Relaxed structures: WMoTe4

Sheets with different numbers of (001) layers were taken from layered WMoTe4, stacked as in the bulk. Indices refer to the conventional cell of the ordered crystal (Pmn21). Each sheet stands free in vacuum, and its atoms and in-plane lattice relaxed.

WMoTe4 (Pmn21), relaxed in PBE+D3(BJ) (GPAW):
{"group": "Pmn2_1", "cell": {"a": 3.476, "b": 6.291, "c": 13.315}, "sites": [["Mo", "2a", 0, 0.6052, 0.4999], ["Te", "2a", 0, 0.2132, 0.4005], ["Te", "2a", 0, 0.2936, 0.8523], ["Te", "2a", 0, 0.6426, 0.1144], ["Te", "2a", 0, 0.8607, 0.663], ["W", "2a", 0, 0.035, 0.0152]]}

A sheet of WMoTe4 (Pmn21), 1 layer, relaxed in PBE+D3(BJ) (GPAW):
6
Lattice="6.2731 0 0 0 3.4252 0 0 0 17.1393" pbc="T T F"
Te 0.874 0 6.49
Te 4.069 1.713 7.085
W 0.236 1.713 8.476
Mo 2.498 0 8.668
Te 4.944 0 10.058
Te 1.858 1.713 10.65

A sheet of WMoTe4 (Pmn21), 2 layers, relaxed in PBE+D3(BJ) (GPAW):
12
Lattice="6.2679 0 0 0 3.4453 0 0 0 23.8026" pbc="T T F"
Te 0.854 0 6.43
Te 4.042 1.723 7.022
W 0.223 1.723 8.411
Mo 2.478 0 8.608
Te 4.927 0 9.958
Te 1.847 1.723 10.587
Te 5.392 1.723 13.215
Te 2.233 0 13.851
W 6.049 0 15.192
Mo 3.791 1.723 15.403
Te 1.336 1.723 16.783
Te 4.436 0 17.375

A sheet of WMoTe4 (Pmn21), 3 layers, relaxed in PBE+D3(BJ) (GPAW):
18
Lattice="6.2741 0 0 0 3.4614 0 0 0 30.4658" pbc="T T F"
Te 0.852 0 6.45
Te 4.043 1.731 7.042
W 0.224 1.731 8.429
Mo 2.48 0 8.621
Te 4.933 0 9.957
Te 1.854 1.731 10.595
Te 5.395 1.731 13.153
Te 2.239 0 13.801
W 6.048 0 15.127
Mo 3.797 1.731 15.337
Te 1.334 1.731 16.666
Te 4.435 0 17.309
Te 0.894 0 19.871
Te 4.053 1.731 20.516
W 0.238 1.731 21.842
Mo 2.497 0 22.053
Te 4.959 0 23.428
Te 1.851 1.731 24.022
